Relaxed structures: MgGeTi2O6

Biaxial strain was applied to MgGeTi2O6 in the (11-20) plane. Positive strain is tensile. The atoms and the rest of the lattice relaxed, so that the only stress is the imposed one.

MgGeTi2O6 (R3), -3% biaxial strain in the (11-20) plane, relaxed in PBEsol (VASP):
10
Lattice="4.0028 -2.7154 2.6839 0.6142 -5.3914 0.0433 3.9845 -2.6758 -2.6145" pbc="T T T"
O 3.549 -4.563 -1.843
O 6.296 -5.231 -1.076
O 3.646 -7.331 -0.93
Ge 5.526 -6.831 -0.01
Mg 3.067 -3.849 0.014
Ti 1.253 -1.566 -0.006
Ti 7.314 -9.196 0.121
O 4.849 -3.641 0.961
O 2.44 -5.475 1.111
O 5.068 -6.23 2.221

MgGeTi2O6 (R3), -1.5% biaxial strain in the (11-20) plane, relaxed in PBEsol (VASP):
10
Lattice="4.0609 -2.7473 2.6306 0.6238 -5.4749 0.0224 4.0501 -2.7273 -2.5927" pbc="T T T"
O 3.616 -4.649 -1.84
O 6.392 -5.306 -1.073
O 3.684 -7.451 -0.94
Ge 5.616 -6.965 -0.01
Mg 3.109 -3.896 0.006
Ti 1.272 -1.593 -0.007
Ti 7.435 -9.333 0.065
O 4.931 -3.672 0.915
O 2.485 -5.573 1.045
O 5.135 -6.31 2.14

MgGeTi2O6 (R3), +1.5% biaxial strain in the (11-20) plane, relaxed in PBEsol (VASP):
10
Lattice="4.1629 -2.8113 2.5014 0.6428 -5.6417 -0.0249 4.1953 -2.8303 -2.5749" pbc="T T T"
O 3.825 -4.836 -1.83
O 6.611 -5.411 -1.137
O 3.807 -7.685 -0.976
Ti 7.675 -9.591 -0.1
Ge 5.678 -7.284 -0.046
Mg 3.181 -4.014 -0.027
Ti 1.311 -1.652 0.009
O 5.095 -3.702 0.789
O 2.567 -5.758 0.901
O 5.254 -6.483 1.927

MgGeTi2O6 (R3), +3% biaxial strain in the (11-20) plane, relaxed in PBEsol (VASP):
10
Lattice="4.2104 -2.8437 2.4385 0.6524 -5.7252 -0.0491 4.2716 -2.8815 -2.5791" pbc="T T T"
O 3.934 -4.926 -1.835
O 6.73 -5.458 -1.177
O 3.878 -7.805 -1.004
Ti 7.804 -9.712 -0.192
Ge 5.71 -7.451 -0.111
Mg 3.213 -4.077 -0.061
Ti 1.329 -1.685 0.011
O 5.166 -3.73 0.729
O 2.598 -5.845 0.843
O 5.31 -6.564 1.849

MgGeTi2O6 (R3), +3% biaxial strain in the (11-20) plane, other dimensions held, relaxed in PBEsol (VASP):
10
Lattice="4.2408 -2.8625 2.5731 0.6523 -5.7251 0 4.2408 -2.8625 -2.5731" pbc="T T T"
O 3.872 -4.9 -1.838
O 6.705 -5.447 -1.126
O 3.79 -7.8 -0.982
Ti 7.792 -9.746 -0.016
Mg 3.225 -4.069 0.031
Ti 1.355 -1.656 0.031
Ge 5.782 -7.432 0.121
O 2.625 -5.866 0.927
O 5.179 -3.717 0.852
O 5.344 -6.617 2
